Orthorhombic CrFeCoNi from first principles

This crystal was modelled from MnFeCoNi (Pmm2; itself made from NiFe by substitution) by replacing Mn by Cr.

Structure relaxed by PBEsol in the program VASP. Relaxed separately: the machine-learned potential MACE-MPA-0.

Computing times, on virtual CPUs of a shared AMD EPYC server
Method | k-points | One run
PBEsol (VASP) | 15×11×8 | 4.4 min on 2 CPUs
r2SCAN (VASP) | 15×11×8 | 28 min on 2 CPUs
MACE-MPA-0 | n/a | under 1 s on 1 CPU
One run is the wall time to compute the 4-atom cell from scratch, at fixed geometry with those k-points, plus any analysis of its bands, orbitals and charges, which differs between methods.

The Fermi velocity is from interpolated bands, which at times puts it 10 to 20% too low. The density of states is a broadened average over interpolated bands, and can be 20% or more from the value at the Fermi level itself. Bulk CrFeCoNi was computed with parallel spins. At its relaxed geometry under PBEsol, the lower of two antiparallel starts ends within 15 meV per magnetic atom, so the true order is left open.

data_CrFeCoNi
_symmetry_space_group_name_H-M 'Pmm2'
_symmetry_Int_Tables_number 25
_cell_length_a 2.445
_cell_length_b 3.51
_cell_length_c 4.894
_cell_angle_alpha 90
_cell_angle_beta 90
_cell_angle_gamma 90
loop_
_atom_site_label
_atom_site_fract_x
_atom_site_fract_y
_atom_site_fract_z
Cr1 0 0 0.0089
Fe1 0 0 0.4969
Co1 0.5 0.5 0.2456
Ni1 0.5 0.5 0.7485

Formation energy (eV/atom): PBEsol gives 0.015, MACE-MPA-0 gives 0.055
Spin moment per atom (μB): PBEsol gives 0.59
Volume per atom (Å³): PBEsol gives 10.50, MACE-MPA-0 gives 11.15
Bulk modulus (GPa): MACE-MPA-0 gives 172
Density of states at E_F (states/eV per atom): PBEsol gives 0.98
Mean Fermi velocity (10⁵ m/s): PBEsol gives 2.7

It has no band gap in PBEsol, and the states at the Fermi level are mainly Cr d, Fe d and Co d.

A sample of this composition has been made, with a cell that fits Fm-3m (Huang et al., 2019).

At 0 K, MACE-MPA-0 finds no imaginary vibration in a supercell of 64 atoms.